Relaxed structures: LiPt6Zn

One point defect at a time was put into LiPt6Zn: Pt vacancy (next to 2 Li, 8 Pt and 2 Zn); B interstitial. The perfect cell has 32 atoms. Its lattice was held, and the atoms relaxed.

A neutral Pt vacancy (next to 2 Li, 8 Pt and 2 Zn) in LiPt6Zn (P4/mmm), 32-atom cell, relaxed in PBEsol:
{"group": "Imm2", "cell": {"a": 7.707, "b": 7.707, "c": 15.404}, "sites": [["Li", "4d", 0, 0.2511, 0.7512], ["Li", "4d", 0, 0.2563, 0.2462], ["Pt", "2a", 0, 0, 0.1258], ["Pt", "2a", 0, 0, 0.3739], ["Pt", "2a", 0, 0, 0.625], ["Pt", "2a", 0, 0, 0.8751], ["Pt", "2b", 0, 0.5, 0.3709], ["Pt", "2b", 0, 0.5, 0.6268], ["Pt", "2b", 0, 0.5, 0.8757], ["Pt", "4c", 0.2447, 0.5, 0.003], ["Pt", "4c", 0.248, 0, 0.7477], ["Pt", "4c", 0.2486, 0, 0.2502], ["Pt", "4c", 0.2487, 0, 0.9995], ["Pt", "8e", 0.2477, 0.2474, 0.6256], ["Pt", "8e", 0.2499, 0.2503, 0.8741], ["Zn", "4d", 0, 0.2509, 0.4984], ["Zn", "4d", 0, 0.2565, 0.0048]]}

A neutral B interstitial in LiPt6Zn (P4/mmm), 32-atom cell, relaxed in PBEsol:
{"group": "I4mm", "cell": {"a": 7.707, "c": 15.404}, "sites": [["B", "2a", 0, 0, 0.3702], ["Li", "2a", 0, 0, 0.2312], ["Li", "2a", 0, 0, 0.745], ["Li", "4b", 0, 0.5, 0.244], ["Pt", "8c", 0.2486, 0.2486, 0.7453], ["Pt", "8c", 0.249, 0.249, 0.9969], ["Pt", "8d", 0, 0.2459, 0.8705], ["Pt", "8d", 0, 0.2507, 0.1218], ["Pt", "8d", 0, 0.2529, 0.6232], ["Pt", "8d", 0, 0.2621, 0.3694], ["Zn", "2a", 0, 0, 0.5124], ["Zn", "2a", 0, 0, 0.9979], ["Zn", "4b", 0, 0.5, 0.4982]]}
